Relaxed structures: Cd3ZnSe4

In Cd3ZnSe4, one Zn atom in 4 was replaced by Ga or Au. All runs used one cell of 32 atoms, in which the atoms and the lattice relaxed.

Ga substituting for Zn in Cd3ZnSe4 (P-43m), 1 in 4, relaxed in r2SCAN (VASP):
{"group": "I-43m", "cell": {"a": 12.088}, "sites": [["Cd", "24g", 0.0015, 0.2515, 0.2515], ["Ga", "2a", 0, 0, 0], ["Se", "8c", 0.1188, 0.1188, 0.8812], ["Se", "24g", 0.1184, 0.1184, 0.3811], ["Zn", "6b", 0, 0, 0.5]]}

Ga substituting for Zn in Cd3ZnSe4 (P-43m), 1 in 4, relaxed in PBE (GPAW):
{"group": "I-43m", "cell": {"a": 12.193}, "sites": [["Cd", "24g", 0.0018, 0.2516, 0.2516], ["Ga", "2a", 0, 0, 0], ["Se", "8c", 0.1196, 0.1196, 0.8804], ["Se", "24g", 0.1189, 0.1189, 0.3808], ["Zn", "6b", 0, 0, 0.5]]}

Au substituting for Zn in Cd3ZnSe4 (P-43m), 1 in 4, relaxed in r2SCAN (VASP):
{"group": "I-43m", "cell": {"a": 12.064}, "sites": [["Au", "2a", 0, 0, 0], ["Cd", "24g", 0.0009, 0.2513, 0.7487], ["Se", "8c", 0.1238, 0.1238, 0.8762], ["Se", "24g", 0.1178, 0.1178, 0.3803], ["Zn", "6b", 0, 0, 0.5]]}

Au substituting for Zn in Cd3ZnSe4 (P-43m), 1 in 4, relaxed in PBE (GPAW):
{"group": "I-43m", "cell": {"a": 12.168}, "sites": [["Au", "2a", 0, 0, 0], ["Cd", "24g", 0.0013, 0.2514, 0.7486], ["Se", "8c", 0.1241, 0.1241, 0.8759], ["Se", "24g", 0.1181, 0.1181, 0.3797], ["Zn", "6b", 0, 0, 0.5]]}
